Relaxed structures: WH

In WH, a fraction x of the W atoms was replaced by Mo. Every composition used one cell of 12 atoms with 6 of these sites, and the atoms and the lattice relaxed.

WH (P63/mmc), relaxed in r2SCAN-L (VASP):
{"group": "P6_3/mmc", "cell": {"a": 2.935, "c": 4.755}, "sites": [["H", "2a", 0, 0, 0], ["W", "2c", "1/3", "2/3", 0.25]]}

WH (P63/mmc), relaxed in r2SCAN+SOC (our DFT code):
{"group": "P6_3/mmc", "cell": {"a": 2.926, "c": 4.733}, "sites": [["H", "2a", 0, 0, 0], ["W", "2c", "1/3", "2/3", 0.25]]}

MoW2H3 (Cmcm), relaxed in PBEsol (our DFT code):
{"group": "Cmcm", "cell": {"a": 8.732, "b": 5.043, "c": 4.721}, "sites": [["H", "4b", 0, 0.5, 0], ["H", "8e", 0.1654, 0, 0], ["Mo", "4c", 0, 0.1662, 0.75], ["W", "8g", 0.1666, 0.3333, 0.25]]}

MoW2H3 (Cmcm), relaxed in r2SCAN-L (VASP):
{"group": "Cmcm", "cell": {"a": 8.788, "b": 5.075, "c": 4.757}, "sites": [["H", "4b", 0, 0.5, 0], ["H", "8e", 0.1659, 0, 0], ["Mo", "4c", 0, 0.1661, 0.75], ["W", "8g", 0.1665, 0.3333, 0.25]]}

MoW2H3 (Cmcm), relaxed in r2SCAN+SOC (our DFT code):
{"group": "Cmcm", "cell": {"a": 8.765, "b": 5.061, "c": 4.735}, "sites": [["H", "4b", 0, 0.5, 0], ["H", "8e", 0.1656, 0, 0], ["Mo", "4c", 0, 0.1662, 0.75], ["W", "8g", 0.1666, 0.3333, 0.25]]}

MoW2H3 (Cmcm), relaxed in HSE06 (our DFT code):
{"group": "Cmcm", "cell": {"a": 8.733, "b": 5.045, "c": 4.716}, "sites": [["H", "4b", 0, 0.5, 0], ["H", "8e", 0.165, 0, 0], ["Mo", "4c", 0, 0.1662, 0.75], ["W", "8g", 0.1666, 0.3332, 0.25]]}

Mo2WH3 (Cmcm), relaxed in PBEsol (our DFT code):
{"group": "Cmcm", "cell": {"a": 8.712, "b": 5.031, "c": 4.72}, "sites": [["H", "4a", 0, 0, 0], ["H", "8e", 0.1673, 0.5, 0], ["Mo", "8g", 0.1669, 0.1664, 0.75], ["W", "4c", 0, 0.3332, 0.25]]}

Mo2WH3 (Cmcm), relaxed in LDA (VASP):
{"group": "Cmcm", "cell": {"a": 8.68, "b": 5.012, "c": 4.706}, "sites": [["H", "4a", 0, 0, 0], ["H", "8e", 0.1674, 0.5, 0], ["Mo", "8g", 0.1669, 0.1664, 0.75], ["W", "4c", 0, 0.3331, 0.25]]}

Mo2WH3 (Cmcm), relaxed in r2SCAN-L (VASP):
{"group": "Cmcm", "cell": {"a": 8.772, "b": 5.066, "c": 4.76}, "sites": [["H", "4a", 0, 0, 0], ["H", "8e", 0.1665, 0.5, 0], ["Mo", "8g", 0.1669, 0.1663, 0.75], ["W", "4c", 0, 0.3332, 0.25]]}

Mo2WH3 (Cmcm), relaxed in r2SCAN+SOC (our DFT code):
{"group": "Cmcm", "cell": {"a": 8.748, "b": 5.051, "c": 4.741}, "sites": [["H", "4a", 0, 0, 0], ["H", "8e", 0.1668, 0.5, 0], ["Mo", "8g", 0.1668, 0.1664, 0.75], ["W", "4c", 0, 0.3334, 0.25]]}

Mo2WH3 (Cmcm), relaxed in HSE06 (our DFT code):
{"group": "Cmcm", "cell": {"a": 8.704, "b": 5.028, "c": 4.719}, "sites": [["H", "4a", 0, 0, 0], ["H", "8e", 0.1676, 0.5, 0], ["Mo", "8g", 0.1669, 0.1664, 0.75], ["W", "4c", 0, 0.3331, 0.25]]}

Mo5WH6 (P-62m), relaxed in PBEsol (our DFT code):
{"group": "P-62m", "cell": {"a": 5.025, "c": 4.72}, "sites": [["H", "6i", 0, 0.3336, 0.2503], ["Mo", "2c", "1/3", "2/3", 0], ["Mo", "3g", 0, 0.6663, 0.5], ["W", "1a", 0, 0, 0]]}

Mo5WH6 (P-62m), relaxed in r2SCAN-L (VASP):
{"group": "P-62m", "cell": {"a": 5.061, "c": 4.761}, "sites": [["H", "6i", 0, 0.3327, 0.2497], ["Mo", "2c", "1/3", "2/3", 0], ["Mo", "3g", 0, 0.6661, 0.5], ["W", "1a", 0, 0, 0]]}

Mo5WH6 (P-62m), relaxed in r2SCAN+SOC (our DFT code):
{"group": "P-62m", "cell": {"a": 5.046, "c": 4.746}, "sites": [["H", "6i", 0, 0.3331, 0.2499], ["Mo", "2c", "1/3", "2/3", 0], ["Mo", "3g", 0, 0.6663, 0.5], ["W", "1a", 0, 0, 0]]}

Mo5WH6 (P-62m), relaxed in HSE06 (our DFT code):
{"group": "P-62m", "cell": {"a": 5.019, "c": 4.719}, "sites": [["H", "6i", 0, 0.3339, 0.2505], ["Mo", "2c", "1/3", "2/3", 0], ["Mo", "3g", 0, 0.6662, 0.5], ["W", "1a", 0, 0, 0]]}

MoH (P63/mmc), relaxed in r2SCAN (our DFT code):
{"group": "P6_3/mmc", "cell": {"a": 2.91, "c": 4.749}, "sites": [["H", "2a", 0, 0, 0], ["Mo", "2c", "1/3", "2/3", 0.25]]}

MoH (P63/mmc), relaxed in PBEsol (our DFT code):
{"group": "P6_3/mmc", "cell": {"a": 2.898, "c": 4.719}, "sites": [["H", "2a", 0, 0, 0], ["Mo", "2d", "1/3", "2/3", 0.75]]}

MoH (P63/mmc), relaxed in LDA (VASP):
{"group": "P6_3/mmc", "cell": {"a": 2.886, "c": 4.705}, "sites": [["H", "2a", 0, 0, 0], ["Mo", "2d", "1/3", "2/3", 0.75]]}

MoH (P63/mmc), relaxed in r2SCAN-L (VASP):
{"group": "P6_3/mmc", "cell": {"a": 2.919, "c": 4.762}, "sites": [["H", "2a", 0, 0, 0], ["Mo", "2c", "1/3", "2/3", 0.25]]}

MoH (P63/mmc), relaxed in r2SCAN+SOC (our DFT code):
{"group": "P6_3/mmc", "cell": {"a": 2.91, "c": 4.75}, "sites": [["H", "2a", 0, 0, 0], ["Mo", "2c", "1/3", "2/3", 0.25]]}

MoH (P63/mmc), relaxed in HSE06 (our DFT code):
{"group": "P6_3/mmc", "cell": {"a": 2.894, "c": 4.718}, "sites": [["H", "2a", 0, 0, 0], ["Mo", "2d", "1/3", "2/3", 0.75]]}
